Relaxed structures: ZrSHBr

In ZrSHBr, a fraction x of the S atoms was replaced by O. Every composition used one cell of 16 atoms with 4 of these sites, and the atoms and the lattice relaxed.

ZrSHBr (R3m), relaxed in rev-vdW-DF2 (VASP):
{"group": "R3m", "cell": {"a": 3.545, "c": 19.696}, "sites": [["Br", "3a", 0, 0, 0.2346], ["H", "3a", 0, 0, 0.6606], ["S", "3a", 0, 0, 0.4136], ["Zr", "3a", 0, 0, 0.0001]]}

ZrSHBr (R3m), relaxed in HSE06+D3 (VASP):
{"group": "R3m", "cell": {"a": 3.532, "c": 20.076}, "sites": [["Br", "3a", 0, 0, 0.2372], ["H", "3a", 0, 0, 0.6605], ["S", "3a", 0, 0, 0.411], ["Zr", "3a", 0, 0, 0.0002]]}

Zr4S3OH4Br4 (R3m), relaxed in rev-vdW-DF2 (VASP):
{"group": "R3m", "cell": {"a": 7.01, "c": 19.794}, "sites": [["Br", "3a", 0, 0, 0.7677], ["Br", "9b", 0.1686, 0.3371, 0.0957], ["H", "3a", 0, 0, 0.3365], ["H", "9b", 0.1695, 0.339, 0.6729], ["O", "3a", 0, 0, 0.617], ["S", "9b", 0.0006, 0.5003, 0.5835], ["Zr", "3a", 0, 0, 0.9978], ["Zr", "9b", 0.172, 0.3441, 0.3297]]}

Zr4S3OH4Br4 (R3m), relaxed in HSE06+D3 (VASP):
{"group": "R3m", "cell": {"a": 6.981, "c": 20.179}, "sites": [["Br", "3a", 0, 0, 0.7346], ["Br", "9b", 0.0033, 0.5017, 0.7403], ["H", "3a", 0, 0, 0.1633], ["H", "9b", 0.0058, 0.5029, 0.1605], ["O", "3a", 0, 0, 0.8805], ["S", "9b", 0.1669, 0.3337, 0.2473], ["Zr", "3a", 0, 0, 0.5024], ["Zr", "9b", 0.011, 0.5055, 0.5036]]}

Zr2SOH2Br2 (Pm), relaxed in rev-vdW-DF2 (VASP):
{"group": "Pm", "cell": {"a": 5.993, "b": 3.467, "c": 6.833, "beta": 105.57}, "sites": [["Br", "1a", 0.2426, 0, 0.7197], ["Br", "1b", 0.7474, 0.5, 0.7048], ["H", "1a", 0.6537, 0, 0.9785], ["H", "1b", 0.169, 0.5, 0.9923], ["O", "1b", 0.8801, 0.5, 0.1594], ["S", "1a", 0.4152, 0, 0.2604], ["Zr", "1a", 0.9958, 0, 0.0222], ["Zr", "1b", 0.5139, 0.5, 0.0161]]}

Zr2SOH2Br2 (Pm), relaxed in HSE06+D3 (VASP):
{"group": "Pm", "cell": {"a": 5.965, "b": 3.45, "c": 6.934, "beta": 104.74}, "sites": [["Br", "1a", 0.7515, 0, 0.7117], ["Br", "1b", 0.2482, 0.5, 0.7277], ["H", "1a", 0.1689, 0, 0.9918], ["H", "1b", 0.654, 0.5, 0.979], ["O", "1a", 0.8765, 0, 0.1524], ["S", "1b", 0.4099, 0.5, 0.2532], ["Zr", "1a", 0.5139, 0, 0.0163], ["Zr", "1b", 0.995, 0.5, 0.0214]]}

Zr4SO3H4Br4 (R3m), relaxed in rev-vdW-DF2 (VASP):
{"group": "R3m", "cell": {"a": 6.848, "c": 19.314}, "sites": [["Br", "3a", 0, 0, 0.7392], ["Br", "9b", 0.1696, 0.3392, 0.0694], ["H", "3a", 0, 0, 0.1578], ["H", "9b", 0.1693, 0.3386, 0.4972], ["O", "9b", 0.0031, 0.5015, 0.8916], ["S", "3a", 0, 0, 0.9249], ["Zr", "3a", 0, 0, 0.5119], ["Zr", "9b", 0.1715, 0.3429, 0.8423]]}

Zr4SO3H4Br4 (R3m), relaxed in HSE06+D3 (VASP):
{"group": "R3m", "cell": {"a": 6.809, "c": 19.679}, "sites": [["Br", "3a", 0, 0, 0.7422], ["Br", "9b", 0.1691, 0.3381, 0.0717], ["H", "3a", 0, 0, 0.1581], ["H", "9b", 0.1693, 0.3386, 0.4971], ["O", "9b", 0.0027, 0.5013, 0.8893], ["S", "3a", 0, 0, 0.9229], ["Zr", "3a", 0, 0, 0.5112], ["Zr", "9b", 0.1715, 0.3431, 0.8423]]}

ZrOHBr (R3m), relaxed in r2SCAN+D3(BJ) (VASP):
{"group": "R3m", "cell": {"a": 3.383, "c": 17.691}, "sites": [["Br", "3a", 0, 0, 0.7697], ["H", "3a", 0, 0, 0.336], ["O", "3a", 0, 0, 0.5998], ["Zr", "3a", 0, 0, 0.9856]]}

ZrOHBr (R3m), relaxed in rev-vdW-DF2 (VASP):
{"group": "R3m", "cell": {"a": 3.389, "c": 17.734}, "sites": [["Br", "3a", 0, 0, 0.2305], ["H", "3a", 0, 0, 0.6633], ["O", "3a", 0, 0, 0.4007], ["Zr", "3a", 0, 0, 0.0144]]}

ZrOHBr (R3m), relaxed in HSE06+D3 (VASP):
{"group": "R3m", "cell": {"a": 3.366, "c": 18.095}, "sites": [["Br", "3a", 0, 0, 0.7667], ["H", "3a", 0, 0, 0.3368], ["O", "3a", 0, 0, 0.6016], ["Zr", "3a", 0, 0, 0.986]]}
